Relaxed structures: Ni7Al2Ge2

Biaxial strain was applied to Ni7Al2Ge2 in the (0001) plane. Positive strain is tensile. Indices refer to the conventional cell of the ordered crystal (P-6m2). The atoms and the rest of the lattice relaxed, so that the only stress is the imposed one.

Ni7Al2Ge2 (P-6m2), -0.75% biaxial strain in the (0001) plane, relaxed in PBEsol (VASP):
{"group": "P-6m2", "cell": {"a": 3.906, "c": 9.834}, "sites": [["Al", "1e", "2/3", "1/3", 0], ["Al", "1f", "2/3", "1/3", 0.5], ["Ge", "2h", "1/3", "2/3", 0.2639], ["Ni", "1c", "1/3", "2/3", 0], ["Ni", "2g", 0, 0, 0.1246], ["Ni", "2g", 0, 0, 0.3759], ["Ni", "2i", "2/3", "1/3", 0.2512]]}

Ni7Al2Ge2 (P-6m2), -1.5% biaxial strain in the (0001) plane, relaxed in PBEsol (VASP):
{"group": "P-6m2", "cell": {"a": 3.877, "c": 9.874}, "sites": [["Al", "1e", "2/3", "1/3", 0], ["Al", "1f", "2/3", "1/3", 0.5], ["Ge", "2h", "1/3", "2/3", 0.2646], ["Ni", "1c", "1/3", "2/3", 0], ["Ni", "2g", 0, 0, 0.1247], ["Ni", "2g", 0, 0, 0.3762], ["Ni", "2i", "2/3", "1/3", 0.2506]]}

Ni7Al2Ge2 (P-6m2), -2.25% biaxial strain in the (0001) plane, relaxed in PBEsol (VASP):
{"group": "P-6m2", "cell": {"a": 3.847, "c": 9.917}, "sites": [["Al", "1e", "2/3", "1/3", 0], ["Al", "1f", "2/3", "1/3", 0.5], ["Ge", "2h", "1/3", "2/3", 0.2654], ["Ni", "1c", "1/3", "2/3", 0], ["Ni", "2g", 0, 0, 0.1248], ["Ni", "2g", 0, 0, 0.3765], ["Ni", "2i", "2/3", "1/3", 0.25]]}

Ni7Al2Ge2 (P-6m2), -2.25% biaxial strain in the (0001) plane, other dimensions held, relaxed in PBEsol (VASP):
{"group": "P-6m2", "cell": {"a": 3.847, "c": 9.799}, "sites": [["Al", "1e", "2/3", "1/3", 0], ["Al", "1f", "2/3", "1/3", 0.5], ["Ge", "2h", "1/3", "2/3", 0.2668], ["Ni", "1c", "1/3", "2/3", 0], ["Ni", "2g", 0, 0, 0.1248], ["Ni", "2g", 0, 0, 0.3766], ["Ni", "2i", "2/3", "1/3", 0.2499]]}
